Relaxed structures: Be3Nb

In Be3Nb, one Nb atom in 12 (16-fold site) was replaced by V, Hf or W. All runs used one cell of 48 atoms, in which the atoms and the lattice relaxed.

Be3Nb (R-3m), relaxed in r2SCAN:
{"group": "R-3m", "cell": {"a": 4.561, "c": 21.014}, "sites": [["Be", "3b", 0, 0, 0.5], ["Be", "6c", 0, 0, 0.3343], ["Be", "18h", 0.0054, 0.5027, 0.9187], ["Nb", "3a", 0, 0, 0], ["Nb", "6c", 0, 0, 0.1399]]}

Be3Nb (R-3m), relaxed in PBEsol:
{"group": "R-3m", "cell": {"a": 4.531, "c": 20.917}, "sites": [["Be", "3b", 0, 0, 0.5], ["Be", "6c", 0, 0, 0.3343], ["Be", "18h", 0.0056, 0.5028, 0.9188], ["Nb", "3a", 0, 0, 0], ["Nb", "6c", 0, 0, 0.1401]]}

V substituting for Nb (16-fold site) in Be3Nb (R-3m), 1 in 12, relaxed in r2SCAN:
{"group": "R3m", "cell": {"a": 9.08, "c": 20.961}, "sites": [["Be", "3a", 0, 0, 0.0002], ["Be", "3a", 0, 0, 0.1656], ["Be", "3a", 0, 0, 0.8343], ["Be", "9b", 0.0007, 0.5003, 0.1655], ["Be", "9b", 0.0026, 0.5013, 0.0002], ["Be", "9b", 0.0816, 0.1632, 0.2481], ["Be", "9b", 0.0853, 0.1705, 0.0855], ["Be", "9b", 0.1649, 0.0824, 0.752], ["Be", "9b", 0.1673, 0.3346, 0.1675], ["Be", "9b", 0.1694, 0.0847, 0.9149], ["Be", "18c", 0.0024, 0.2514, 0.5814], ["Be", "18c", 0.089, 0.42, 0.0847], ["Nb", "3a", 0, 0, 0.4982], ["Nb", "3a", 0, 0, 0.6401], ["Nb", "9b", 0.0001, 0.5001, 0.3604], ["Nb", "9b", 0.1668, 0.3337, 0.8339], ["Nb", "9b", 0.1685, 0.337, 0.974], ["V", "3a", 0, 0, 0.3593]]}

V substituting for Nb (16-fold site) in Be3Nb (R-3m), 1 in 12, relaxed in PBEsol:
{"group": "R3m", "cell": {"a": 9.022, "c": 20.865}, "sites": [["Be", "3a", 0, 0, 0.3343], ["Be", "3a", 0, 0, 0.5002], ["Be", "3a", 0, 0, 0.6656], ["Be", "9b", 0.0007, 0.5003, 0.6656], ["Be", "9b", 0.0027, 0.5014, 0.5002], ["Be", "9b", 0.0815, 0.1631, 0.748], ["Be", "9b", 0.0853, 0.1706, 0.5856], ["Be", "9b", 0.1648, 0.0824, 0.2521], ["Be", "9b", 0.1672, 0.3345, 0.6675], ["Be", "9b", 0.1695, 0.0847, 0.4148], ["Be", "18c", 0.0025, 0.2514, 0.0814], ["Be", "18c", 0.0891, 0.42, 0.5847], ["Nb", "3a", 0, 0, 0.1403], ["Nb", "3a", 0, 0, 0.9982], ["Nb", "9b", 0.0001, 0.5001, 0.8602], ["Nb", "9b", 0.1668, 0.3337, 0.3339], ["Nb", "9b", 0.1684, 0.3368, 0.4742], ["V", "3a", 0, 0, 0.859]]}

Hf substituting for Nb (16-fold site) in Be3Nb (R-3m), 1 in 12, relaxed in r2SCAN:
{"group": "R3m", "cell": {"a": 9.147, "c": 21.054}, "sites": [["Be", "3a", 0, 0, 0.3341], ["Be", "3a", 0, 0, 0.4998], ["Be", "3a", 0, 0, 0.6657], ["Be", "9b", 0.0015, 0.5008, 0.6654], ["Be", "9b", 0.0825, 0.165, 0.7471], ["Be", "9b", 0.0846, 0.1693, 0.5854], ["Be", "9b", 0.164, 0.082, 0.2521], ["Be", "9b", 0.1673, 0.3346, 0.6674], ["Be", "9b", 0.1677, 0.3354, 0.8334], ["Be", "9b", 0.1697, 0.0848, 0.4142], ["Be", "18c", 0.0026, 0.2511, 0.0812], ["Be", "18c", 0.0811, 0.4115, 0.586], ["Hf", "3a", 0, 0, 0.8616], ["Nb", "3a", 0, 0, 0.0027], ["Nb", "3a", 0, 0, 0.1401], ["Nb", "9b", 0.0033, 0.5017, 0.1392], ["Nb", "9b", 0.1667, 0.3334, 0.3333], ["Nb", "9b", 0.1668, 0.3335, 0.1933]]}

Hf substituting for Nb (16-fold site) in Be3Nb (R-3m), 1 in 12, relaxed in PBEsol:
{"group": "R3m", "cell": {"a": 9.084, "c": 20.964}, "sites": [["Be", "3a", 0, 0, 0.3341], ["Be", "3a", 0, 0, 0.4998], ["Be", "3a", 0, 0, 0.6657], ["Be", "9b", 0.0013, 0.5006, 0.6655], ["Be", "9b", 0.0825, 0.165, 0.747], ["Be", "9b", 0.0846, 0.1693, 0.5855], ["Be", "9b", 0.1639, 0.0819, 0.2522], ["Be", "9b", 0.1673, 0.3345, 0.6674], ["Be", "9b", 0.1678, 0.3356, 0.8334], ["Be", "9b", 0.1697, 0.0848, 0.4141], ["Be", "18c", 0.0027, 0.2511, 0.0811], ["Be", "18c", 0.0809, 0.4115, 0.5861], ["Hf", "3a", 0, 0, 0.8614], ["Nb", "3a", 0, 0, 0.0026], ["Nb", "3a", 0, 0, 0.1404], ["Nb", "9b", 0, 0.5, 0.9999], ["Nb", "9b", 0.003, 0.5015, 0.1395], ["Nb", "9b", 0.1668, 0.3335, 0.1931]]}

W substituting for Nb (16-fold site) in Be3Nb (R-3m), 1 in 12, relaxed in r2SCAN:
{"group": "R3m", "cell": {"a": 9.093, "c": 20.977}, "sites": [["Be", "3a", 0, 0, 0.0001], ["Be", "3a", 0, 0, 0.1656], ["Be", "3a", 0, 0, 0.8344], ["Be", "9b", 0.0002, 0.5001, 0.8346], ["Be", "9b", 0.0025, 0.5012, 0.0001], ["Be", "9b", 0.0815, 0.163, 0.2484], ["Be", "9b", 0.0849, 0.1698, 0.0855], ["Be", "9b", 0.1645, 0.0823, 0.752], ["Be", "9b", 0.1668, 0.3337, 0.4991], ["Be", "9b", 0.1692, 0.0846, 0.9148], ["Be", "18c", 0.0027, 0.2514, 0.5814], ["Be", "18c", 0.0885, 0.4193, 0.0848], ["Nb", "3a", 0, 0, 0.4974], ["Nb", "3a", 0, 0, 0.6402], ["Nb", "9b", 0.0002, 0.5001, 0.3601], ["Nb", "9b", 0.1668, 0.3336, 0.8337], ["Nb", "9b", 0.1679, 0.3358, 0.974], ["W", "3a", 0, 0, 0.3582]]}

W substituting for Nb (16-fold site) in Be3Nb (R-3m), 1 in 12, relaxed in PBEsol:
{"group": "R3m", "cell": {"a": 9.037, "c": 20.874}, "sites": [["Be", "3a", 0, 0, 0.3344], ["Be", "3a", 0, 0, 0.5001], ["Be", "3a", 0, 0, 0.6656], ["Be", "9b", 0.0002, 0.5001, 0.3345], ["Be", "9b", 0.0025, 0.5012, 0.5001], ["Be", "9b", 0.0815, 0.163, 0.7484], ["Be", "9b", 0.0849, 0.1698, 0.5855], ["Be", "9b", 0.1645, 0.0822, 0.2521], ["Be", "9b", 0.1668, 0.3336, 0.9991], ["Be", "9b", 0.1693, 0.0847, 0.4147], ["Be", "18c", 0.0028, 0.2515, 0.0814], ["Be", "18c", 0.0884, 0.4191, 0.5849], ["Nb", "3a", 0, 0, 0.1403], ["Nb", "3a", 0, 0, 0.9976], ["Nb", "9b", 0.0001, 0.5001, 0.8599], ["Nb", "9b", 0.1668, 0.3335, 0.3337], ["Nb", "9b", 0.1678, 0.3355, 0.4741], ["W", "3a", 0, 0, 0.8581]]}
